Relaxed structures: Pt4PdCu7

The amount of Mn in Pt4PdCu7 was varied, by putting it in place of one Cu atom (site 1 of 4) in cells of 48 and 12 atoms. In each cell the atoms and the lattice relaxed.

Pt4PdCu7 (P-3m1), relaxed in PBEsol (our DFT code):
{"group": "P-3m1", "cell": {"a": 2.681, "c": 25.196}, "sites": [["Cu", "1b", 0, 0, 0.5], ["Cu", "2c", 0, 0, 0.2532], ["Cu", "2d", "1/3", "2/3", 0.6697], ["Cu", "2d", "1/3", "2/3", 0.9166], ["Pd", "1a", 0, 0, 0], ["Pt", "2d", "1/3", "2/3", 0.1683], ["Pt", "2d", "1/3", "2/3", 0.4153]]}

Pt4PdCu7 (P-3m1), relaxed in LDA (GPAW):
{"group": "P-3m1", "cell": {"a": 2.658, "c": 24.957}, "sites": [["Cu", "1b", 0, 0, 0.5], ["Cu", "2c", 0, 0, 0.2533], ["Cu", "2d", "1/3", "2/3", 0.6699], ["Cu", "2d", "1/3", "2/3", 0.9167], ["Pd", "1a", 0, 0, 0], ["Pt", "2d", "1/3", "2/3", 0.1683], ["Pt", "2d", "1/3", "2/3", 0.4152]]}

Pt4PdCu7 (P-3m1), relaxed in TPSS (VASP):
{"group": "P-3m1", "cell": {"a": 2.694, "c": 25.372}, "sites": [["Cu", "1b", 0, 0, 0.5], ["Cu", "2c", 0, 0, 0.2531], ["Cu", "2d", "1/3", "2/3", 0.6696], ["Cu", "2d", "1/3", "2/3", 0.9166], ["Pd", "1a", 0, 0, 0], ["Pt", "2d", "1/3", "2/3", 0.1682], ["Pt", "2d", "1/3", "2/3", 0.4153]]}

Pt4PdCu7 (P-3m1), relaxed in HSE06 (our DFT code):
{"group": "P-3m1", "cell": {"a": 2.704, "c": 25.536}, "sites": [["Cu", "1b", 0, 0, 0.5], ["Cu", "2c", 0, 0, 0.2525], ["Cu", "2d", "1/3", "2/3", 0.6693], ["Cu", "2d", "1/3", "2/3", 0.9168], ["Pd", "1a", 0, 0, 0], ["Pt", "2d", "1/3", "2/3", 0.1679], ["Pt", "2d", "1/3", "2/3", 0.4155]]}

Pt4PdCu7 (P-3m1), relaxed in HSE12s (our DFT code):
{"group": "P-3m1", "cell": {"a": 2.703, "c": 25.623}, "sites": [["Cu", "1b", 0, 0, 0.5], ["Cu", "2c", 0, 0, 0.2522], ["Cu", "2d", "1/3", "2/3", 0.669], ["Cu", "2d", "1/3", "2/3", 0.9169], ["Pd", "1a", 0, 0, 0], ["Pt", "2d", "1/3", "2/3", 0.1677], ["Pt", "2d", "1/3", "2/3", 0.4156]]}

Mn substituting for Cu (site 1 of 4) in Pt4PdCu7 (P-3m1), 3.57% Mn, spin-polarized, relaxed in r2SCAN (our DFT code):
{"group": "P-3m1", "cell": {"a": 5.402, "c": 25.319}, "sites": [["Cu", "2c", 0, 0, 0.2529], ["Cu", "2d", "1/3", "2/3", 0.0833], ["Cu", "2d", "1/3", "2/3", 0.3286], ["Cu", "3f", 0, 0.5, 0.5], ["Cu", "6i", 0.0011, 0.5005, 0.7474], ["Cu", "6i", 0.1665, 0.3331, 0.9168], ["Cu", "6i", 0.1669, 0.3338, 0.6705], ["Mn", "1b", 0, 0, 0.5], ["Pd", "1a", 0, 0, 0], ["Pd", "3e", 0, 0.5, 0], ["Pt", "2d", "1/3", "2/3", 0.585], ["Pt", "2d", "1/3", "2/3", 0.8323], ["Pt", "6i", 0.1666, 0.3332, 0.1679], ["Pt", "6i", 0.1673, 0.3347, 0.4148]]}

Mn substituting for Cu (site 1 of 4) in Pt4PdCu7 (P-3m1), 3.57% Mn, spin-polarized, relaxed in PBEsol (our DFT code):
{"group": "P-3m1", "cell": {"a": 5.365, "c": 25.237}, "sites": [["Cu", "2c", 0, 0, 0.2528], ["Cu", "2d", "1/3", "2/3", 0.0833], ["Cu", "2d", "1/3", "2/3", 0.3291], ["Cu", "3f", 0, 0.5, 0.5], ["Cu", "6i", 0.0009, 0.5005, 0.7473], ["Cu", "6i", 0.1666, 0.3332, 0.9167], ["Cu", "6i", 0.1666, 0.3332, 0.6702], ["Mn", "1b", 0, 0, 0.5], ["Pd", "1a", 0, 0, 0], ["Pd", "3e", 0, 0.5, 0], ["Pt", "2d", "1/3", "2/3", 0.585], ["Pt", "2d", "1/3", "2/3", 0.8322], ["Pt", "6i", 0.1666, 0.3333, 0.168], ["Pt", "6i", 0.1671, 0.3341, 0.4152]]}

Mn substituting for Cu (site 1 of 4) in Pt4PdCu7 (P-3m1), 14.3% Mn, spin-polarized, relaxed in r2SCAN (our DFT code):
12
Lattice="2.7222 0 0 -1.3611 2.3575 0 0 0 25.2809" pbc="T T T"
Pd 0 0 0
Cu 1.361 0.786 2.094
Pt 0 1.572 4.224
Cu 0 0 6.359
Cu 1.361 0.786 8.285
Pt 0 1.572 10.461
Mn 0 0 12.64
Pt 1.361 0.786 14.82
Cu 0 1.572 16.996
Cu 0 0 18.922
Pt 1.361 0.786 21.057
Cu 0 1.572 23.187

Mn substituting for Cu (site 1 of 4) in Pt4PdCu7 (P-3m1), 14.3% Mn, spin-polarized, relaxed in PBEsol (our DFT code):
12
Lattice="2.6903 0 0 -1.3451 2.3299 0 0 0 25.272" pbc="T T T"
Pd 0 0 0
Cu 1.345 0.777 2.096
Pt 0 1.553 4.229
Cu 0 0 6.364
Cu 1.345 0.777 8.299
Pt 0 1.553 10.469
Mn 0 0 12.636
Pt 1.345 0.777 14.803
Cu 0 1.553 16.973
Cu 0 0 18.908
Pt 1.345 0.777 21.043
Cu 0 1.553 23.176

Mn substituting for Cu (site 1 of 4) in Pt4PdCu7 (P-3m1), 14.3% Mn, spin-polarized, relaxed in LDA (GPAW) (doubtful):
12
Lattice="2.6538 0 0 -1.3269 2.2983 0 0 0 25.0258" pbc="T T T"
Pd 0 0 0
Cu 1.327 0.766 2.084
Pt 0 1.532 4.206
Cu 0 0 6.331
Cu 1.327 0.766 8.251
Pt 0 1.532 10.41
Mn 0 0 12.513
Pt 1.327 0.766 14.616
Cu 0 1.532 16.775
Cu 0 0 18.695
Pt 1.327 0.766 20.82
Cu 0 1.532 22.942

Mn substituting for Cu (site 1 of 4) in Pt4PdCu7 (P-3m1), 14.3% Mn, spin-polarized, relaxed in TPSS (VASP):
12
Lattice="2.7083 0 0 -1.3542 2.3455 0 0 0 25.4404" pbc="T T T"
Pd 0 0 0
Cu 1.354 0.782 2.109
Pt 0 1.564 4.254
Cu 0 0 6.402
Cu 1.354 0.782 8.354
Pt 0 1.564 10.535
Mn 0 0 12.72
Pt 1.354 0.782 14.905
Cu 0 1.564 17.086
Cu 0 0 19.039
Pt 1.354 0.782 21.186
Cu 0 1.564 23.332

Mn substituting for Cu (site 1 of 4) in Pt4PdCu7 (P-3m1), 14.3% Mn, spin-polarized, relaxed in HSE06 (our DFT code):
12
Lattice="2.7417 0 0 -1.3709 2.3744 0 0 0 25.4253" pbc="T T T"
Pd 0 0 0
Cu 1.371 0.791 2.109
Pt 0 1.583 4.249
Cu 0 0 6.396
Cu 1.371 0.791 8.367
Pt 0 1.583 10.556
Mn 0 0 12.713
Pt 1.371 0.791 14.869
Cu 0 1.583 17.058
Cu 0 0 19.029
Pt 1.371 0.791 21.176
Cu 0 1.583 23.317

Mn substituting for Cu (site 1 of 4) in Pt4PdCu7 (P-3m1), 14.3% Mn, spin-polarized, relaxed in HSE12s (our DFT code):
12
Lattice="2.7463 0 0 -1.3731 2.3784 0 0 0 25.484" pbc="T T T"
Pd 0 0 0
Cu 1.373 0.793 2.113
Pt 0 1.586 4.253
Cu 0 0 6.402
Cu 1.373 0.793 8.387
Pt 0 1.586 10.581
Mn 0 0 12.742
Pt 1.373 0.793 14.903
Cu 0 1.586 17.097
Cu 0 0 19.082
Pt 1.373 0.793 21.231
Cu 0 1.586 23.371
